TaSn3S4Se4 (Pm)

The starting structure is that of SnS2 (P-3m1), with 1/2 of the S replaced by Se and 1/4 of the Sn replaced by Ta in one ordered arrangement.

r2SCAN+D3(BJ): meta-GGA DFT (our DFT code), gave the structure
HSE06+D3(BJ): hybrid DFT (our DFT code), at the r2SCAN+D3(BJ) geometry
rVV10: plane-wave DFT (our DFT code), relaxed for itself

Computing times, on virtual CPUs of a shared AMD EPYC server
Method | k-points | One run
r2SCAN+D3(BJ) (our DFT code) | 5×4×5 | 3 min on 1 CPU
r2SCAN+D3(BJ) (VASP) | 5×4×5 | not given
rVV10 (our DFT code) | 5×4×5 | 2 min on 1 CPU
r2SCAN (VASP) | 5×4×5 | not given
HSE06+D3(BJ) (our DFT code) | 5×4×5 | 2.9 min on 6 CPUs
HISS (our DFT code) | 5×4×5 | 3.4 min on 6 CPUs
One run is the wall time to compute the 12-atom cell from scratch, at fixed geometry with those k-points, plus any analysis of its bands, orbitals and charges, which differs between methods.

The formation energy's elemental references include the S8 molecule. HSE06+D3(BJ) tends to make a metal's bands too wide and its moments too large, so a GGA is often nearer to measurement. The density of states is a broadened average over interpolated bands, and can be 20% or more from the value at the Fermi level itself. The k-mesh alone can make changes of about 3% in the density of states, so its trend here is hardly resolved.

The crystal is monoclinic (Pm). Its primitive cell in extended XYZ format, in Å:
12
Lattice="6.0643 0 -0.0017 0 7.4994 0 -0.0028 0 6.4754" pbc="T T T"
S 4.613 5.667 4.284
S 1.337 0 5.22
S 4.613 1.832 4.284
S 4.641 0 1.164
Se 1.617 3.75 5.369
Se 1.523 1.704 2.241
Se 4.48 3.75 1.077
Se 1.523 5.795 2.241
Sn 0.062 5.655 0.009
Sn 0.062 1.844 0.009
Sn 0.098 3.75 3.17
Ta 5.737 0 3.3

Property | Method and value
Formation energy (eV/atom) | r2SCAN+D3(BJ) gives −0.638, rVV10 gives −0.533
Volume per atom (Å³) | r2SCAN+D3(BJ) gives 24.54, rVV10 gives 25.36
Bulk modulus (GPa) | rVV10 gives 34
Density of states within 0.4 eV of E_F (states/eV per atom) | r2SCAN+D3(BJ) gives 0.22, HSE06+D3(BJ) gives 0.18, rVV10 gives 0.26
Shear modulus (GPa) | rVV10 gives 16
Highest phonon at Γ (cm⁻¹) | rVV10 gives 350

It has no band gap in r2SCAN+D3(BJ), and the states at the Fermi level are mainly Ta d, Se p and Sn s. It has none in HSE06+D3(BJ) or HISS either.

At 0 K, rVV10 finds no imaginary vibration at the zone centre.